Relaxed structures: MgGeO3

In MgGeO3, one Ge atom in 8 was replaced by B, Si or Sn. All runs used one cell of 40 atoms, in which the atoms and the lattice relaxed.

MgGeO3 (C2/c), relaxed in r2SCAN+D3(BJ):
{"group": "C2/c", "cell": {"a": 9.564, "b": 8.89, "c": 5.146, "beta": 100.67}, "sites": [["Ge", "8f", 0.1994, 0.405, 0.7903], ["Mg", "4e", 0, 0.092, 0.75], ["Mg", "4e", 0, 0.2696, 0.25], ["O", "8f", 0.116, 0.0903, 0.1304], ["O", "8f", 0.1175, 0.2558, 0.6177], ["O", "8f", 0.1382, 0.4298, 0.0991]]}

B substituting for Ge in MgGeO3 (C2/c), 1 in 8, spin-polarized, relaxed in HSE06:
40
Lattice="3.7698 -4.4681 4.9924 3.7798 4.4968 5.0103 -5.7393 -4.4783 5.0187" pbc="T T T"
Mg -0.273 -0.855 1.269
O 0.464 -0.827 3.198
Ge 2.172 -0.84 3.513
Mg -0.827 -2.377 3.78
O 2.879 -2.154 4.337
O -2.235 -3.841 4.464
O 2.555 0.614 4.495
O -4.775 -3.691 5.675
O -0.039 -2.358 5.651
O -0.027 0.822 5.692
Ge -3.084 -3.603 6.031
Ge 1.676 0.838 6.033
Mg 3.551 -2.076 6.225
Mg -1.287 -0.828 6.236
Ge 0.586 -3.687 6.55
O 2.303 -3.664 6.819
O -2.48 -2.305 6.944
O 2.23 2.177 6.925
O -2.677 -5.082 6.991
O 2.065 -0.635 6.983
O 4.53 0.599 7.93
O 4.261 -2.181 8.096
O -0.182 -3.948 8.15
O -0.506 -0.788 8.16
O -0.343 -6.347 8.326
Ge 1.184 -0.837 8.536
Mg 2.969 -3.647 8.749
Mg -1.675 -2.46 8.782
Ge 4.874 -0.836 8.945
B 0.224 -5.114 9.058
O 1.627 -5.241 9.293
O 1.787 -2.148 9.425
O 6.561 -0.819 9.352
O -0.574 -5.027 10.326
O 3.992 -0.617 10.511
O -0.968 -2.262 10.639
Mg 2.57 -2.007 11.256
Ge -0.301 -3.634 11.399
O 1.379 -3.596 11.885
Mg 2.02 -3.713 13.8

B substituting for Ge in MgGeO3 (C2/c), 1 in 8, spin-polarized, relaxed in PBEsol:
40
Lattice="3.7873 -4.4747 5.0173 3.7648 4.4796 5.0386 -5.6822 -4.4502 5.0113" pbc="T T T"
Mg -0.267 -0.823 1.259
O 0.451 -0.817 3.205
Ge 2.169 -0.841 3.518
Mg -0.799 -2.389 3.775
O 2.864 -2.172 4.362
O -2.162 -3.829 4.46
O 2.575 0.619 4.5
O -4.727 -3.66 5.674
O 0.004 -2.334 5.656
O -0.023 0.809 5.699
Ge -3.027 -3.585 6.027
Ge 1.686 0.829 6.05
Mg 3.61 -2.034 6.246
Mg -1.262 -0.815 6.242
Ge 0.614 -3.671 6.583
O 2.343 -3.644 6.85
O 2.225 2.188 6.943
O -2.622 -5.08 6.981
O -2.437 -2.283 6.962
O 2.117 -0.649 6.998
O 4.513 0.617 7.989
O 4.291 -2.191 8.135
O -0.173 -3.948 8.185
O -0.464 -0.788 8.172
O -0.34 -6.367 8.348
Ge 1.232 -0.859 8.566
Mg 2.988 -3.654 8.783
Mg -1.624 -2.449 8.799
Ge 4.901 -0.835 8.993
B 0.214 -5.183 9.064
O 1.638 -5.268 9.322
O 6.599 -0.816 9.39
O 1.816 -2.169 9.488
O -0.572 -5.051 10.378
O 4.011 -0.631 10.568
O -0.922 -2.242 10.664
Mg 2.633 -1.998 11.344
Ge -0.254 -3.63 11.426
O 1.433 -3.606 11.918
Mg 2.146 -3.659 13.821

B substituting for Ge in MgGeO3 (C2/c), 1 in 8, spin-polarized, relaxed in r2SCAN:
40
Lattice="3.7778 -4.4596 5.0043 3.7723 4.4778 5.0246 -5.695 -4.4532 5.0027" pbc="T T T"
Mg -0.269 -0.835 1.264
O 0.467 -0.819 3.197
Ge 2.177 -0.834 3.511
Mg -0.797 -2.383 3.771
O 2.89 -2.148 4.341
O -2.186 -3.823 4.448
O 2.568 0.623 4.492
O -0.006 -2.34 5.647
O -4.731 -3.67 5.661
O -0.016 0.813 5.687
Ge -3.039 -3.583 6.015
Ge 1.687 0.836 6.036
Mg 3.588 -2.045 6.23
Mg -1.262 -0.82 6.231
Ge 0.604 -3.669 6.563
O 2.324 -3.645 6.831
O -2.448 -2.286 6.942
O 2.225 2.181 6.933
O -2.629 -5.068 6.97
O 2.101 -0.639 6.979
O 4.517 0.613 7.969
O 4.279 -2.179 8.112
O -0.175 -3.937 8.163
O -0.471 -0.785 8.154
O -0.334 -6.351 8.335
Ge 1.22 -0.845 8.538
Mg 2.987 -3.643 8.758
Mg -1.639 -2.445 8.78
Ge 4.884 -0.835 8.972
B 0.229 -5.131 9.063
O 1.638 -5.242 9.302
O 1.808 -2.155 9.443
O 6.574 -0.813 9.373
O -0.567 -5.03 10.353
O 4.001 -0.625 10.541
O -0.932 -2.246 10.642
Mg 2.601 -2.001 11.283
Ge -0.27 -3.62 11.409
O 1.412 -3.594 11.893
Mg 2.094 -3.683 13.8

B substituting for Ge in MgGeO3 (C2/c), 1 in 8, spin-polarized, relaxed in r2SCAN+D3(BJ):
40
Lattice="3.7706 -4.4396 4.9958 3.7622 4.4557 5.0166 -5.663 -4.4302 4.9811" pbc="T T T"
Mg -0.267 -0.824 1.26
O 0.469 -0.813 3.187
Ge 2.176 -0.832 3.503
Mg -0.783 -2.372 3.757
O 2.88 -2.147 4.334
O -2.161 -3.802 4.428
O 2.57 0.623 4.48
O -4.701 -3.652 5.637
O 0.007 -2.322 5.629
O -0.009 0.807 5.669
Ge -3.013 -3.563 5.992
Ge 1.69 0.833 6.02
Mg 3.588 -2.032 6.216
Mg -1.247 -0.813 6.211
Ge 0.609 -3.649 6.549
O 2.326 -3.625 6.818
O -2.601 -5.046 6.943
O -2.43 -2.269 6.923
O 2.217 2.178 6.921
O 2.111 -0.64 6.958
O 4.5 0.618 7.96
O -0.169 -3.918 8.146
O 4.277 -2.173 8.094
O -0.454 -0.781 8.128
O -0.324 -6.33 8.311
Ge 1.232 -0.845 8.515
Mg 2.988 -3.63 8.738
Mg -1.619 -2.431 8.754
B 0.236 -5.111 9.041
Ge 4.876 -0.83 8.956
O 1.643 -5.22 9.281
O 1.81 -2.153 9.424
O 6.562 -0.809 9.359
O -0.56 -5.014 10.331
O 3.994 -0.625 10.522
O -0.911 -2.229 10.61
Mg 2.606 -1.994 11.258
Ge -0.256 -3.601 11.379
O 1.422 -3.58 11.865
Mg 2.112 -3.667 13.763

Si substituting for Ge in MgGeO3 (C2/c), 1 in 8, relaxed in HSE06:
40
Lattice="3.8112 -4.4764 5.0268 3.799 4.4761 5.0358 -5.7852 -4.4633 5.0614" pbc="T T T"
Mg -0.25 -0.834 1.262
O 0.469 -0.811 3.201
Ge 2.167 -0.85 3.572
Mg -0.784 -2.393 3.789
O 2.79 -2.181 4.432
O 2.56 0.608 4.548
O -2.233 -3.856 4.559
O -4.807 -3.653 5.726
O -0.015 -2.319 5.659
O -0.018 0.809 5.722
Ge -3.117 -3.618 6.109
Ge 1.677 0.835 6.097
Mg 3.555 -2.081 6.286
Mg -1.261 -0.827 6.303
Ge 0.637 -3.644 6.514
O 2.33 -3.663 6.891
O -2.492 -2.298 6.986
O 2.299 2.168 6.954
O -2.734 -5.082 7.084
O 2.066 -0.627 7.069
O 4.56 0.599 7.996
O -0.195 -3.918 8.094
O 4.316 -2.178 8.145
O -0.451 -6.528 8.239
O -0.503 -0.799 8.232
Ge 1.186 -0.848 8.627
Mg 3.046 -3.64 8.82
Mg -1.736 -2.393 8.842
Si 0.15 -5.277 9.024
Ge 4.947 -0.842 8.996
O 1.735 -5.285 9.389
O 6.634 -0.807 9.399
O 1.816 -2.167 9.5
O -0.668 -5.053 10.474
O 4.061 -0.616 10.553
O -0.973 -2.283 10.69
Mg 2.6 -2.048 11.37
Ge -0.323 -3.622 11.517
O 1.361 -3.645 11.945
Mg 2.098 -3.605 13.864

Si substituting for Ge in MgGeO3 (C2/c), 1 in 8, relaxed in r2SCAN:
40
Lattice="3.815 -4.462 5.0376 3.8031 4.4599 5.0447 -5.7596 -4.4492 5.0482" pbc="T T T"
Mg -0.247 -0.823 1.261
O 0.476 -0.808 3.197
Ge 2.175 -0.854 3.575
Mg -0.768 -2.394 3.785
O 2.789 -2.187 4.443
O -2.202 -3.835 4.543
O 2.581 0.615 4.544
O -4.781 -3.644 5.712
O 0.004 -2.299 5.657
O -0.004 0.805 5.717
Ge -3.089 -3.604 6.098
Ge 1.693 0.837 6.098
Mg 3.57 -2.062 6.293
Mg -1.243 -0.818 6.298
Ge 0.648 -3.626 6.521
O 2.342 -3.65 6.902
O -2.473 -2.282 6.981
O 2.305 2.172 6.961
O -2.695 -5.077 7.068
O 2.094 -0.635 7.064
O 4.552 0.608 8.022
O -0.187 -3.896 8.108
O -0.43 -6.519 8.24
O 4.331 -2.181 8.156
O -0.48 -0.798 8.226
Ge 1.211 -0.852 8.626
Mg 3.061 -3.638 8.828
Mg -1.706 -2.398 8.835
Si 0.165 -5.265 9.03
Ge 4.954 -0.845 9.016
O 1.752 -5.268 9.399
O 6.643 -0.804 9.418
O 1.831 -2.173 9.509
O -0.656 -5.051 10.486
O 4.064 -0.625 10.577
O -0.941 -2.267 10.687
Mg 2.619 -2.037 11.38
Ge -0.301 -3.607 11.524
O 1.384 -3.637 11.955
Mg 2.129 -3.605 13.871

Sn substituting for Ge in MgGeO3 (C2/c), 1 in 8, relaxed in HSE06:
40
Lattice="3.8439 -4.4851 5.1191 3.8785 4.5046 5.1102 -5.8359 -4.5222 5.1105" pbc="T T T"
Mg -0.245 -0.84 1.275
O 0.543 -0.808 3.196
Ge 2.22 -0.826 3.646
Mg -0.668 -2.402 3.837
O 2.879 -2.144 4.511
O -2.279 -3.878 4.631
O 2.592 0.639 4.632
O 0.084 -2.295 5.696
O -4.829 -3.701 5.778
O 0.039 0.816 5.755
Ge -3.138 -3.672 6.207
Ge 1.717 0.875 6.204
Mg 3.598 -2.066 6.416
Mg -1.184 -0.852 6.392
Ge 0.672 -3.628 6.576
O 2.366 -3.679 7.001
O -2.491 -2.326 7.037
O 2.362 2.196 7.086
O -2.736 -5.126 7.191
O 2.094 -0.59 7.19
O -0.254 -3.809 8.095
O -0.53 -6.867 8.152
O 4.634 0.66 8.224
O 4.374 -2.154 8.289
O -0.483 -0.837 8.339
Ge 1.211 -0.831 8.745
Mg 3.145 -3.647 8.946
Mg -1.721 -2.42 8.928
Sn 0.165 -5.433 9.151
Ge 5.012 -0.837 9.166
O 2.023 -5.295 9.59
O 1.853 -2.168 9.594
O 6.712 -0.801 9.559
O 4.151 -0.602 10.727
O -0.972 -2.349 10.83
O -0.812 -5.147 10.856
Mg 2.57 -2.131 11.462
Ge -0.369 -3.662 11.746
O 1.335 -3.716 12.091
Mg 2.091 -3.702 14.046

Sn substituting for Ge in MgGeO3 (C2/c), 1 in 8, relaxed in PBEsol:
40
Lattice="3.8521 -4.4826 5.1464 3.8862 4.497 5.1334 -5.8186 -4.5192 5.1158" pbc="T T T"
Mg -0.241 -0.834 1.28
O 0.54 -0.809 3.207
Ge 2.226 -0.829 3.662
Mg -0.666 -2.423 3.853
O 2.889 -2.15 4.537
O -2.247 -3.857 4.63
O 2.618 0.654 4.642
O 0.106 -2.283 5.711
O -4.823 -3.697 5.784
O 0.041 0.812 5.77
Ge -3.122 -3.661 6.219
Ge 1.728 0.88 6.226
Mg 3.598 -2.052 6.449
Mg -1.169 -0.846 6.414
Ge 0.684 -3.626 6.603
O 2.387 -3.681 7.033
O -2.479 -2.31 7.063
O 2.37 2.205 7.121
O -2.702 -5.132 7.199
O 2.122 -0.601 7.209
O -0.252 -3.803 8.13
O -0.491 -6.89 8.164
O 4.396 -2.173 8.319
O 4.64 0.663 8.269
O -0.476 -0.841 8.365
Ge 1.228 -0.836 8.774
Mg 3.16 -3.653 8.982
Mg -1.702 -2.441 8.958
Sn 0.185 -5.447 9.185
Ge 5.027 -0.849 9.208
O 2.053 -5.294 9.632
O 1.867 -2.18 9.633
O 6.735 -0.808 9.611
O 4.15 -0.624 10.78
O -0.8 -5.155 10.903
O -0.937 -2.338 10.859
Mg 2.596 -2.107 11.503
Ge -0.337 -3.657 11.785
O 1.376 -3.714 12.137
Mg 2.118 -3.709 14.099

Sn substituting for Ge in MgGeO3 (C2/c), 1 in 8, relaxed in r2SCAN:
40
Lattice="3.8439 -4.4705 5.1298 3.8769 4.4879 5.1203 -5.8128 -4.5058 5.1052" pbc="T T T"
Mg -0.242 -0.831 1.276
O 0.547 -0.805 3.197
Ge 2.227 -0.824 3.646
Mg -0.667 -2.406 3.843
O 2.884 -2.139 4.519
O -2.248 -3.856 4.62
O 2.613 0.643 4.629
O 0.095 -2.282 5.701
O -4.809 -3.687 5.772
O 0.049 0.812 5.756
Ge -3.114 -3.656 6.2
Ge 1.73 0.873 6.204
Mg 3.592 -2.052 6.43
Mg -1.17 -0.84 6.398
Ge 0.674 -3.615 6.588
O 2.371 -3.671 7.014
O -2.474 -2.31 7.04
O 2.367 2.193 7.095
O -2.703 -5.114 7.181
O 2.114 -0.594 7.191
O -0.508 -6.858 8.15
O -0.256 -3.791 8.108
O 4.625 0.66 8.248
O 4.378 -2.156 8.302
O -0.471 -0.834 8.344
Ge 1.227 -0.829 8.748
Mg -1.704 -2.423 8.935
Mg 3.152 -3.642 8.958
Sn 0.175 -5.424 9.164
Ge 5.009 -0.839 9.186
O 2.038 -5.276 9.607
O 1.864 -2.166 9.604
O 6.711 -0.801 9.583
O -0.948 -2.335 10.838
O 4.14 -0.609 10.75
O -0.805 -5.132 10.877
Mg 2.587 -2.108 11.472
Ge -0.351 -3.647 11.763
O 1.356 -3.702 12.106
Mg 2.108 -3.696 14.061
